Relaxed structures: MnRhCd2

In MnRhCd2 at 3 GPa, every Cd atom was replaced by Li, Ag, In or Hg. Each began in the structure of MnRhCd2, and the atoms and the lattice relaxed at 3 GPa within its symmetry.

MnRhLi2 (Fm-3m), at 3 GPa, spin-polarized, relaxed in PBE (VASP):
{"group": "Fm-3m", "cell": {"a": 5.88}, "sites": [["Li", "8c", 0.25, 0.25, 0.25], ["Mn", "4b", 0, 0, 0.5], ["Rh", "4a", 0, 0, 0]]}

MnRhAg2 (Fm-3m), at 3 GPa, spin-polarized, relaxed in PBE (VASP) (doubtful):
{"group": "Fm-3m", "cell": {"a": 6.338}, "sites": [["Ag", "8c", 0.25, 0.25, 0.25], ["Mn", "4b", 0, 0, 0.5], ["Rh", "4a", 0, 0, 0]]}

MnRhIn2 (Fm-3m), at 3 GPa, spin-polarized, relaxed in PBE (VASP):
{"group": "Fm-3m", "cell": {"a": 6.491}, "sites": [["In", "8c", 0.25, 0.25, 0.25], ["Mn", "4b", 0, 0, 0.5], ["Rh", "4a", 0, 0, 0]]}

MnRhHg2 (Fm-3m), at 3 GPa, spin-polarized, relaxed in PBE (VASP) (doubtful):
{"group": "Fm-3m", "cell": {"a": 6.499}, "sites": [["Hg", "8c", 0.25, 0.25, 0.25], ["Mn", "4b", 0, 0, 0.5], ["Rh", "4a", 0, 0, 0]]}
